Relaxed structures: Lu

In pure Lu, every Lu atom was replaced by Y, La or Tl. Each began in the structure of Lu, and the atoms and the lattice relaxed within its symmetry.

Lu (P63/mmc), relaxed in AM05 (SIESTA):
{"group": "P6_3/mmc", "cell": {"a": 3.445, "c": 5.369}, "sites": [["Lu", "2c", "1/3", "2/3", 0.25]]}

La (P63/mmc), relaxed in PBEsol (VASP):
{"group": "P6_3/mmc", "cell": {"a": 3.659, "c": 5.963}, "sites": [["La", "2c", "1/3", "2/3", 0.25]]}

La (P63/mmc), relaxed in AM05 (SIESTA):
{"group": "P6_3/mmc", "cell": {"a": 3.705, "c": 6.024}, "sites": [["La", "2c", "1/3", "2/3", 0.25]]}

Tl (P63/mmc), relaxed in AM05 (SIESTA):
{"group": "P6_3/mmc", "cell": {"a": 3.544, "c": 5.448}, "sites": [["Tl", "2c", "1/3", "2/3", 0.25]]}
